Relaxed structures: PtNiGeSi

Films of PtNiGeSi with (010) faces were cut to different thicknesses. Each has the bulk's composition, and bare surfaces. Indices refer to the conventional cell of the ordered crystal (P21/m). The in-plane lattice was held at the bulk's, and all atoms relaxed.

The (010) surface of PtNiGeSi (P21/m), 3.5 Å film, relaxed in PBEsol:
8
Lattice="5.994 0 0 -0.01 5.3141 0 0 0 14.7686" pbc="T T F"
Ge -0.007 4.057 5.805
Si 2.995 1.084 6.773
Ni 4.795 0.002 7.381
Pt 1.363 2.655 7.382
Pt 4.621 2.659 7.387
Ni 1.189 5.312 7.388
Si 2.989 4.23 7.996
Ge -0.003 1.257 8.963

The (010) surface of PtNiGeSi (P21/m), 5.3 Å film, relaxed in PBEsol:
12
Lattice="5.994 0 0 -0.01 5.3141 0 0 0 16.5372" pbc="T T F"
Ge 0.431 3.773 6.442
Pt 4.143 2.734 6.59
Si 2.645 0.861 6.691
Ni 4.742 0.026 6.819
Ge 5.515 1.63 8.269
Pt 1.785 2.624 8.269
Si 3.409 4.321 8.269
Ni 1.148 5.275 8.269
Ni 4.742 0.026 9.718
Si 2.645 0.861 9.847
Pt 4.143 2.734 9.948
Ge 0.431 3.773 10.095

The (010) surface of PtNiGeSi (P21/m), 5.3 Å film, relaxed in r2SCAN:
12
Lattice="6.0387 0.0024 0 -0.008 5.3287 0 0 0 16.5372" pbc="T T F"
Ge 0.419 3.788 6.441
Pt 4.184 2.74 6.598
Si 2.684 0.87 6.704
Ni 4.774 0.02 6.846
Ge 5.567 1.636 8.269
Pt 1.788 2.637 8.269
Si 3.417 4.329 8.269
Ni 1.166 5.292 8.269
Ni 4.774 0.02 9.691
Si 2.684 0.87 9.833
Pt 4.184 2.74 9.939
Ge 0.419 3.788 10.096

The (010) surface of PtNiGeSi (P21/m), 7.1 Å film, relaxed in PBEsol:
16
Lattice="5.994 0 0 -0.01 5.3141 0 0 0 18.3058" pbc="T T F"
Ge 0.506 3.707 6.339
Si 2.777 0.865 6.646
Pt 4.255 2.739 6.645
Ni 4.842 0.004 6.783
Ni 1.286 5.269 8.13
Pt 1.853 2.616 8.181
Si 3.524 4.358 8.324
Ge 5.533 1.525 8.358
Ge 0.451 3.789 9.947
Si 2.46 0.956 9.981
Pt 4.131 2.698 10.124
Ni 4.698 0.045 10.176
Ni 1.142 5.31 11.523
Pt 1.729 2.575 11.661
Si 3.207 4.449 11.66
Ge 5.478 1.607 11.967
